Computed properties of Sn3Cu2Ag (R-3c)

Sn3Cu2Ag was built from SnCu (P63/mmc) by replacing 33.3% of the Cu by Ag in an ordered pattern.

r2SCAN: meta-GGA DFT (our DFT code), gave the structure
PBEsol: plane-wave DFT (our DFT code), relaxed for itself
PET-MAD-S 1.6: machine-learned potential, relaxed for itself
HSEsol: hybrid DFT (our DFT code), relaxed for itself

Computing times, on virtual CPUs of a shared AMD EPYC server
Method | k-points | One run
r2SCAN (our DFT code) | 5×5×5 | 59 s on 1 CPU
r2SCAN (VASP) | 5×5×5 | not given
PBEsol (our DFT code) | 5×5×5 | 27 s on 1 CPU
r2SCAN-L (VASP) | 5×5×5 | not given
r2SCAN+SOC (our DFT code) | 5×5×5 | 1.7 min on 2 CPUs
HSEsol (our DFT code) | 5×5×5 | 85 s on 8 CPUs
HSE06 (our DFT code) | 5×5×5 | 62 s on 8 CPUs
PET-MAD-S 1.6 | n/a | under 1 s on 1 CPU
One run is the wall time to compute the 12-atom cell from scratch, at fixed geometry with those k-points, plus any analysis of its bands, orbitals and charges, which differs between methods.

HSEsol tends to make a metal's bands too wide and its moments too large, so a GGA is often nearer to measurement. HSEsol is HSE06's screened hybrid on PBEsol in place of PBE. The density of states is a broadened average over interpolated bands, and can be 20% or more from the value at the Fermi level itself.

The crystal is trigonal (R-3c). Its primitive cell in POSCAR format:
Sn3Cu2Ag
1.0
4.2347 0 5.1914
-2.1173 3.6673 5.1914
-2.1173 -3.6673 5.1914
Ag Cu Sn
2 4 6
Direct
0 0 0
0.5 0.5 0.5
0.3313 0.3313 0.3313
0.6687 0.6687 0.6687
0.1687 0.1687 0.1687
0.8313 0.8313 0.8313
0.0723 0.4277 0.75
0.4277 0.75 0.0723
0.75 0.0723 0.4277
0.5723 0.25 0.9277
0.9277 0.5723 0.25
0.25 0.9277 0.5723

Method | Formation energy (eV/atom) | Volume per atom (Å³) | Bulk modulus (GPa) | Density of states within 0.4 eV of E_F (states/eV per atom)
r2SCAN | 0.071 | 20.16 | n/a | 0.33
PBEsol | −0.019 | 19.74 | 86 | 0.35
PET-MAD-S 1.6 | 0.073 | 20.17 | 77 | n/a
HSEsol | n/a | 19.67 | n/a | 0.29

It has no band gap in r2SCAN. It has none in HSEsol or HSE06 either.

At 0 K, PBEsol finds no imaginary vibration at the zone centre. In r2SCAN it is unstable against its elements.